Relaxed structures: ZrPtSe4

Biaxial strain was applied to ZrPtSe4 in the (100) plane. Positive strain is tensile. Indices refer to the conventional cell of the ordered crystal (P2/c). On the hexagonal axes of the simpler crystal in which Zr and Pt aren't told apart, (100) is of the type {0001}. The atoms and the rest of the lattice relaxed, so that the only stress is the imposed one.

ZrPtSe4 (P2/c), relaxed in PBE+D3(BJ):
{"group": "P2/c", "cell": {"a": 5.924, "b": 7.137, "c": 6.397, "beta": 92.17}, "sites": [["Pt", "2e", 0, 0.1454, 0.75], ["Se", "4g", 0.2361, 0.1072, 0.4277], ["Se", "4g", 0.2869, 0.3741, 0.9363], ["Zr", "2e", 0, 0.3976, 0.25]]}

ZrPtSe4 (P2/c), -1% biaxial strain in the (100) plane, relaxed in PBE+D3(BJ):
{"group": "P2/c", "cell": {"a": 5.981, "b": 7.066, "c": 6.333, "beta": 92.28}, "sites": [["Pt", "2e", 0, 0.1476, 0.75], ["Se", "4g", 0.2373, 0.1059, 0.4285], ["Se", "4g", 0.2874, 0.3757, 0.9369], ["Zr", "2e", 0, 0.3956, 0.25]]}

ZrPtSe4 (P2/c), -0.5% biaxial strain in the (100) plane, relaxed in PBE+D3(BJ):
{"group": "P2/c", "cell": {"a": 5.952, "b": 7.102, "c": 6.364, "beta": 92.21}, "sites": [["Pt", "2e", 0, 0.1465, 0.75], ["Se", "4g", 0.2367, 0.1065, 0.428], ["Se", "4g", 0.2871, 0.3748, 0.9365], ["Zr", "2e", 0, 0.3967, 0.25]]}

ZrPtSe4 (P2/c), +0.5% biaxial strain in the (100) plane, relaxed in PBE+D3(BJ):
{"group": "P2/c", "cell": {"a": 5.896, "b": 7.173, "c": 6.428, "beta": 92.16}, "sites": [["Pt", "2e", 0, 0.1443, 0.75], ["Se", "4g", 0.2355, 0.1078, 0.4275], ["Se", "4g", 0.2865, 0.3733, 0.9361], ["Zr", "2e", 0, 0.3985, 0.25]]}

ZrPtSe4 (P2/c), +1% biaxial strain in the (100) plane, relaxed in PBE+D3(BJ):
{"group": "P2/c", "cell": {"a": 5.868, "b": 7.209, "c": 6.46, "beta": 92.15}, "sites": [["Pt", "2e", 0, 0.1432, 0.75], ["Se", "4g", 0.2349, 0.1084, 0.4274], ["Se", "4g", 0.2862, 0.3724, 0.9361], ["Zr", "2e", 0, 0.3994, 0.25]]}

ZrPtSe4 (P2/c), +1% biaxial strain in the (100) plane, other dimensions held, relaxed in PBE+D3(BJ):
{"group": "P2/c", "cell": {"a": 5.924, "b": 7.209, "c": 6.46, "beta": 92.2}, "sites": [["Pt", "2e", 0, 0.1432, 0.75], ["Se", "4g", 0.2332, 0.1081, 0.4278], ["Se", "4g", 0.2838, 0.3726, 0.936], ["Zr", "2e", 0, 0.3991, 0.25]]}
